Relaxed structures: LiCuZr4Sb6

A uniaxial stress strained LiCuZr4Sb6 along [110]. Positive strain is tensile. Indices refer to the conventional cell of the ordered crystal (I-42m). On the tetragonal axes of the simpler crystal in which Li and Cu aren't told apart, [110] is of the type <100>. The atoms and the rest of the lattice relaxed, so that the only stress is the imposed one.

LiCuZr4Sb6 (I-42m), relaxed in vdW-DF-cx (SIESTA):
{"group": "I-42m", "cell": {"a": 5.602, "c": 17.122}, "sites": [["Cu", "2b", 0, 0, 0.5], ["Li", "2a", 0, 0, 0], ["Sb", "4c", 0, 0.5, 0], ["Sb", "8i", 0.2416, 0.2416, 0.1857], ["Zr", "8i", 0.2386, 0.2386, 0.3665]]}

LiCuZr4Sb6 (I-42m), -1% uniaxial strain along [110], relaxed in PBEsol (VASP):
{"group": "Fmm2", "cell": {"a": 7.743, "b": 7.867, "c": 17.105}, "sites": [["Cu", "4a", 0, 0, 0.5003], ["Li", "4a", 0, 0, 0.0015], ["Sb", "8b", 0.25, 0.25, 0.4993], ["Sb", "8c", 0, 0.2422, 0.8117], ["Sb", "8d", 0.2416, 0, 0.188], ["Zr", "8c", 0, 0.2388, 0.6328], ["Zr", "8d", 0.2396, 0, 0.3672]]}

LiCuZr4Sb6 (I-42m), -1% uniaxial strain along [110], relaxed in vdW-DF-cx (SIESTA):
{"group": "Fmm2", "cell": {"a": 7.843, "b": 7.964, "c": 17.155}, "sites": [["Cu", "4a", 0, 0, 0.5006], ["Li", "4a", 0, 0, 0.0015], ["Sb", "8b", 0.25, 0.25, 0.4994], ["Sb", "8c", 0, 0.2418, 0.8137], ["Sb", "8d", 0.2413, 0, 0.1859], ["Zr", "8c", 0, 0.2382, 0.6334], ["Zr", "8d", 0.2389, 0, 0.3667]]}

LiCuZr4Sb6 (I-42m), -2% uniaxial strain along [110], relaxed in PBEsol (VASP):
{"group": "Fmm2", "cell": {"a": 7.665, "b": 7.906, "c": 17.141}, "sites": [["Cu", "4a", 0, 0, 0.5005], ["Li", "4a", 0, 0, 0.003], ["Sb", "8b", 0.25, 0.25, 0.4987], ["Sb", "8c", 0, 0.2426, 0.8113], ["Sb", "8d", 0.2415, 0, 0.1882], ["Zr", "8c", 0, 0.2385, 0.6328], ["Zr", "8d", 0.2402, 0, 0.3673]]}

LiCuZr4Sb6 (I-42m), -2% uniaxial strain along [110], relaxed in vdW-DF-cx (SIESTA):
{"group": "Fmm2", "cell": {"a": 7.764, "b": 8.004, "c": 17.19}, "sites": [["Cu", "4a", 0, 0, 0.5011], ["Li", "4a", 0, 0, 0.0028], ["Sb", "8b", 0.25, 0.25, 0.4988], ["Sb", "8c", 0, 0.242, 0.813], ["Sb", "8d", 0.241, 0, 0.1862], ["Zr", "8c", 0, 0.2377, 0.6332], ["Zr", "8d", 0.2393, 0, 0.3669]]}

LiCuZr4Sb6 (I-42m), -3% uniaxial strain along [110], relaxed in PBEsol (VASP):
{"group": "Fmm2", "cell": {"a": 7.587, "b": 7.94, "c": 17.186}, "sites": [["Cu", "4a", 0, 0, 0.5006], ["Li", "4a", 0, 0, 0.0043], ["Sb", "8b", 0.25, 0.25, 0.4982], ["Sb", "8c", 0, 0.2429, 0.8107], ["Sb", "8d", 0.2414, 0, 0.1885], ["Zr", "8c", 0, 0.2383, 0.6327], ["Zr", "8d", 0.2406, 0, 0.3675]]}

LiCuZr4Sb6 (I-42m), -3% uniaxial strain along [110], relaxed in vdW-DF-cx (SIESTA):
{"group": "Fmm2", "cell": {"a": 7.685, "b": 8.043, "c": 17.229}, "sites": [["Cu", "4a", 0, 0, 0.5014], ["Li", "4a", 0, 0, 0.0044], ["Sb", "8b", 0.25, 0.25, 0.4982], ["Sb", "8c", 0, 0.2423, 0.8125], ["Sb", "8d", 0.2408, 0, 0.1864], ["Zr", "8c", 0, 0.2373, 0.6331], ["Zr", "8d", 0.2397, 0, 0.367]]}

LiCuZr4Sb6 (I-42m), -3% uniaxial strain along [110], other dimensions held, relaxed in PBEsol (VASP):
{"group": "Fmm2", "cell": {"a": 7.587, "b": 7.822, "c": 17.075}, "sites": [["Cu", "4a", 0, 0, 0.5006], ["Li", "4a", 0, 0, 0.0029], ["Sb", "8b", 0.25, 0.25, 0.4987], ["Sb", "8c", 0, 0.2429, 0.8104], ["Sb", "8d", 0.2419, 0, 0.1891], ["Zr", "8c", 0, 0.2391, 0.6324], ["Zr", "8d", 0.2407, 0, 0.3677]]}

LiCuZr4Sb6 (I-42m), -3% uniaxial strain along [110], other dimensions held, relaxed in vdW-DF-cx (SIESTA):
{"group": "Fmm2", "cell": {"a": 7.685, "b": 7.923, "c": 17.123}, "sites": [["Cu", "4a", 0, 0, 0.5011], ["Li", "4a", 0, 0, 0.0027], ["Sb", "8b", 0.25, 0.25, 0.4987], ["Sb", "8c", 0, 0.2423, 0.8122], ["Sb", "8d", 0.2413, 0, 0.1871], ["Zr", "8c", 0, 0.2383, 0.6329], ["Zr", "8d", 0.2398, 0, 0.3672]]}
